KOs2S6 (Fd-3m)

This crystal was built from CsOs2S6 (Fd-3m; itself made from CsOs2O6 by substitution) by replacing Cs by K.

PBE: plane-wave DFT (VASP), gave the structure
PET-OMat-S: machine-learned potential, relaxed for itself

Computing times, on virtual CPUs of a shared server
Method | k-points | One run
PBE (VASP) | 5×5×5 | 4.1 min on 2 CPUs
PET-OMat-S | n/a | under 1 s on 1 CPU
One run is the wall time to compute the 18-atom cell from scratch, at fixed geometry with those k-points, plus any analysis of its bands, orbitals and charges, which differs between methods.

A machine-learned potential finds that this structure, once disturbed, distorts and gains at least 87 meV per atom. The density of states is a broadened average over interpolated bands, and can be 20% or more from the value at the Fermi level itself. The formation energy's elemental references include the S8 molecule.

The crystal is cubic (Fd-3m). Its primitive cell in POSCAR format:
KOs2S6
1.0
0 6.0093 6.0093
6.0093 0 6.0093
6.0093 6.0093 0
S K Os
12 2 4
Direct
0.2934 0.7066 0.7066
0.5434 0.9566 0.9566
0.7066 0.7066 0.2934
0.7066 0.2934 0.2934
0.9566 0.5434 0.9566
0.5434 0.5434 0.9566
0.9566 0.9566 0.5434
0.9566 0.5434 0.5434
0.2934 0.7066 0.2934
0.7066 0.2934 0.7066
0.5434 0.9566 0.5434
0.2934 0.2934 0.7066
0.25 0.25 0.25
0 0 0
0.125 0.625 0.625
0.625 0.625 0.125
0.625 0.625 0.625
0.625 0.125 0.625

Property | Method and value
Formation energy (eV/atom) | PBE gives −0.069, PET-OMat-S gives −0.112
Volume per atom (Å³) | PBE gives 24.11, PET-OMat-S gives 24.68
Bulk modulus (GPa) | PET-OMat-S gives 53
Density of states within 0.4 eV of E_F (states/eV per atom) | PBE gives 0.92

It has no band gap in PBE, and the states at the Fermi level are mainly Os d and S p.

At 0 K, PET-OMat-S finds it unstable, with imaginary vibration at the zone centre (down to 135i cm⁻¹).